Relaxed structures: Mg2CdZnS4

Films of Mg2CdZnS4 with (11-20) faces were cut to different thicknesses. Each has the bulk's composition, and bare surfaces. The in-plane lattice was held at the bulk's, and all atoms relaxed.

The (11-20) surface of Mg2CdZnS4 (R-3m), 3.7 Å film, relaxed in PBEsol (VASP):
16
Lattice="12.205 0.0001 0 -1.1093 6.2757 0 0 0 14.8404" pbc="T T F"
S 1.849 0.992 5.876
S 9.247 5.284 5.876
Zn 0 0 6.071
S 7.381 1.84 6.152
S 3.715 4.436 6.152
Mg 9.065 0.463 7.34
Mg 2.031 5.813 7.34
Cd 6.103 0 7.426
Cd 5.548 3.138 7.415
Mg 2.586 2.675 7.5
Mg 8.51 3.601 7.5
S 4.27 1.298 8.688
S 6.826 4.978 8.688
Zn -0.555 3.138 8.769
S 9.801 2.146 8.965
S 1.295 4.13 8.965

The (11-20) surface of Mg2CdZnS4 (R-3m), 5.5 Å film, relaxed in PBEsol (VASP):
24
Lattice="12.205 0.0001 0 -1.1093 6.2757 0 0 0 16.6808" pbc="T T F"
S 7.269 2.345 6.447
S 3.827 3.93 6.447
Cd 6.103 0 6.503
S 10.691 0.941 6.542
S 0.404 5.335 6.542
Mg 2.705 1.493 6.654
Mg 8.391 4.783 6.654
Zn -0.555 3.138 6.78
Zn 0 0 8.34
S 4.305 0.704 8.34
Mg 8.923 1.629 8.34
S 1.128 2.3 8.34
Cd 5.548 3.138 8.34
S 9.967 3.976 8.34
Mg 2.172 4.646 8.34
S 6.791 5.571 8.34
Zn -0.555 3.138 9.901
Mg 2.705 1.493 10.027
Mg 8.391 4.783 10.027
S 10.691 0.941 10.139
S 0.404 5.335 10.139
Cd 6.103 0 10.178
S 7.269 2.345 10.234
S 3.827 3.93 10.234

The (11-20) surface of Mg2CdZnS4 (R-3m), 7.4 Å film, relaxed in PBEsol (VASP):
32
Lattice="12.205 0.0001 0 -1.1093 6.2757 0 0 0 18.5211" pbc="T T F"
S 10.534 1.007 6.326
S 0.562 5.268 6.326
S 7.3 2.378 6.355
S 3.796 3.898 6.355
Cd 6.103 0 6.656
Mg 2.773 1.499 6.737
Mg 8.323 4.777 6.737
Zn -0.555 3.138 7.05
Zn 0 0 7.483
Cd 5.548 3.138 8.044
Mg 8.948 1.686 8.124
Mg 2.148 4.59 8.124
S 1.091 2.123 8.32
S 10.005 4.153 8.32
S 4.345 0.672 8.387
S 6.751 5.604 8.387
S 7.305 2.466 10.135
S 3.79 3.809 10.135
S 10.559 1.015 10.202
S 0.537 5.261 10.202
Mg 2.703 1.452 10.397
Mg 8.393 4.824 10.397
Cd 6.103 0 10.477
Zn -0.555 3.138 11.039
Zn 0 0 11.471
Mg 8.878 1.639 11.784
Mg 2.218 4.637 11.784
Cd 5.548 3.138 11.865
S 4.351 0.76 12.166
S 1.117 2.131 12.195
S 9.979 4.145 12.195
S 6.745 5.516 12.166

The (11-20) surface of Mg2CdZnS4 (R-3m), 9.2 Å film, relaxed in PBEsol (VASP):
40
Lattice="12.205 0.0001 0 -1.1093 6.2757 0 0 0 20.3615" pbc="T T F"
S 10.541 1.131 6.258
S 0.555 5.144 6.258
S 7.237 2.321 6.404
S 3.859 3.955 6.404
Cd 6.103 0 6.62
Mg 2.856 1.735 6.711
Mg 8.24 4.541 6.711
Zn -0.555 3.138 6.801
Zn 0 0 7.318
Mg 8.99 1.691 8.222
Mg 2.106 4.585 8.222
S 4.28 0.659 8.325
S 1.051 2.057 8.258
Cd 5.548 3.138 8.26
S 10.045 4.219 8.258
S 6.816 5.616 8.325
Cd 6.103 0 10.181
S 10.478 1.159 10.181
Mg 2.56 1.34 10.181
S 7.267 2.444 10.181
Zn -0.555 3.138 10.181
S 3.828 3.832 10.181
Mg 8.536 4.936 10.181
S 0.618 5.117 10.181
S 4.28 0.659 12.036
S 6.816 5.616 12.036
Mg 8.99 1.691 12.139
S 1.051 2.057 12.104
Cd 5.548 3.138 12.102
S 10.045 4.219 12.104
Mg 2.106 4.585 12.139
Zn 0 0 13.044
Zn -0.555 3.138 13.56
Cd 6.103 0 13.741
Mg 2.856 1.735 13.65
Mg 8.24 4.541 13.65
S 7.237 2.321 13.957
S 3.859 3.955 13.957
S 10.541 1.131 14.104
S 0.555 5.144 14.104
